Crystal record: Lu2AsPO8 (I-4m2)

The starting structure is that of LuPO4 (I4_1/amd), with half of the P replaced by As in one ordered arrangement.

Method
PBEsol: plane-wave DFT (VASP), gave the structure
PBE0@PBE: hybrid DFT (GPAW), at the PBEsol geometry
SevenNet-0+D3(BJ): machine-learned potential, relaxed for itself

Computing times, on virtual CPUs of a shared server
Method | k-points | One run
PBEsol (VASP) | 5×5×5 | not given
SCAN (VASP) | 5×5×5 | not given
PBE0@PBE (GPAW) | 3×3×3 | 3.9 min on 4 CPUs
SevenNet-0+D3(BJ) | n/a | under 1 s on 1 CPU
One run is the wall time to compute the 12-atom cell from scratch, at fixed geometry with those k-points, plus any analysis of its bands, orbitals and charges, which differs between methods.

The formation energy's elemental references include orthorhombic P. PBEsol (VASP): With the Lu_3 pseudopotential, Lu's bonds to O and F come out up to about 1% shorter than in all-electron runs with the same functional, and volumes up to 4% smaller.

Structure
The crystal is tetragonal (I-4m2). Its primitive cell in POSCAR format:
Lu2AsPO8
1.0
-3.4214 -3.0268 -3.4214
3.4214 -3.0268 3.4214
-3.4214 3.0268 3.4214
O P As Lu
8 1 1 2
Direct
0.5141 0.338 0.1761
0.0646 0.3782 0.3136
0.0646 0.7509 0.6864
0.1619 0.338 0.8239
0.662 0.8381 0.1761
0.2491 0.9354 0.3136
0.6218 0.9354 0.6864
0.662 0.4859 0.8239
0.5 0.5 0
0.25 0.75 0.5
0 0 0
0.75 0.25 0.5

Properties
Property | Method and value
Band gap (eV) | PBEsol gives 4.19, PBE0@PBE gives 7.10
Formation energy (eV/atom) | PBEsol gives −2.841, SevenNet-0+D3(BJ) gives −2.829
Volume per atom (Å³) | PBEsol gives 11.81, SevenNet-0+D3(BJ) gives 12.01
Mean static permittivity | PBEsol gives 9.8
Bulk modulus (GPa) | PBEsol gives 157, SevenNet-0+D3(BJ) gives 151
Harmonic-mean electron mass (m_e) | PBEsol gives 0.562

In PBEsol the gap is direct; the valence edge is mainly O p; the conduction edge is mainly O p, As s and O s.

Stability
At 0 K, PBEsol finds no imaginary vibration at the zone centre.